RbMn3F12 (I4/m)

The starting structure is that of KTb3F12 (I4/m), with Tb replaced by Mn, and K replaced by Rb.

Method
VASP relaxed the atoms and the lattice in PBE+U, with PBE PAW potentials (F, Mn_pv, Rb_sv), a 520 eV cutoff, Gaussian smearing of 0.05 eV, U = 3.9 eV on Mn d and 5×5×5 k-points along the computed cell's own vectors. r2SCAN was run once at that geometry, with no U, from the same starting spins. The spins are collinear and spin–orbit coupling is left out, so no moment has an orbital part. An atom's moment is the part within a sphere round it, so the atoms' moments needn't add up to the cell's. In a test, such moments on V to Ni lay typically 0.2 to 0.4 μB from measured ordered moments. In a test, a search of spin orders like the one below ended with antiparallel spins for three in four known antiferromagnets, and with parallel ones for seven in eight ferromagnets.

Computing times, on virtual CPUs of a shared server
Method | k-points | Work | Runs | Total CPU time
PBE+U (VASP) | 5×5×5 | 1 cell of 16 atoms, relaxed | 7 | 3.2 h
r2SCAN (VASP) | 5×5×5 | 1 cell of 16 atoms, fixed geometry | 1 | 61 min
A total includes any relaxation, mostly from another method's geometry, and further runs for band edges, spin states, other properties or references, whose cells and meshes can differ.

A machine-learned potential finds that the relaxed structure, once disturbed, distorts and gains about 267 meV per atom or more. In a metal, r2SCAN tends to overstate moments. The PBE+U formation energy is against the pure elements, each relaxed by the same method but with no U on Mn. It includes the fitted corrections of Wang et al. (2021) that the Materials Project uses: −0.462 eV for each F and −1.668 eV for each Mn. In a test on known compounds, such values lay typically 0.05 eV per atom from measured enthalpies, and over 0.18 in one case of ten. It doesn't show whether the crystal is stable against other compounds.

Results
Property | Method and value
Net spin moment of the 16-atom cell | PBE+U gives 10.00 μB, r2SCAN gives 10.00 μB
Formation energy | PBE+U gives −2.264 eV/atom
Volume | PBE+U gives 12.54 Å³ per atom

In PBE+U the state given has parallel spins, and no gap or one of under 0.1 eV. Its spins started with sizes of 5 μB on Mn. The crystal was first relaxed from a start with parallel spins, and two other patterns of signs were then tried at that geometry. The first state is the one given. The nearest other had antiparallel spins that don't cancel, with a net moment of 4.00 μB for this cell, and lay 48 meV per atom of Mn above it. An order that wasn't tried may lie lower. The relaxation kept the symmetry of the atoms and their starting spins. Any distortions of under 0.02 Å were then averaged out.

Structure
The crystal is tetragonal, I4/m (No. 87), with a = 7.333 Å, c = 7.462 Å. These and the sites are of the conventional cell, and the computed one has 16 atoms.

Element | Site | Position | Spin moment in PBE+U (μB) | Spin moment in r2SCAN (μB)
F | 16i | 0.0322, 0.2494, 0.3061 | −0.07 | −0.01
F | 8h | 0.0227, 0.3543, 0 | −0.25 | −0.18
Mn | 4d | 0, 1/2, 1/4 | 3.39 | 3.03
Mn | 2b | 0, 0, 1/2 | 4.64 | 4.54
Rb | 2a | 0, 0, 0 | −0.02 | −0.02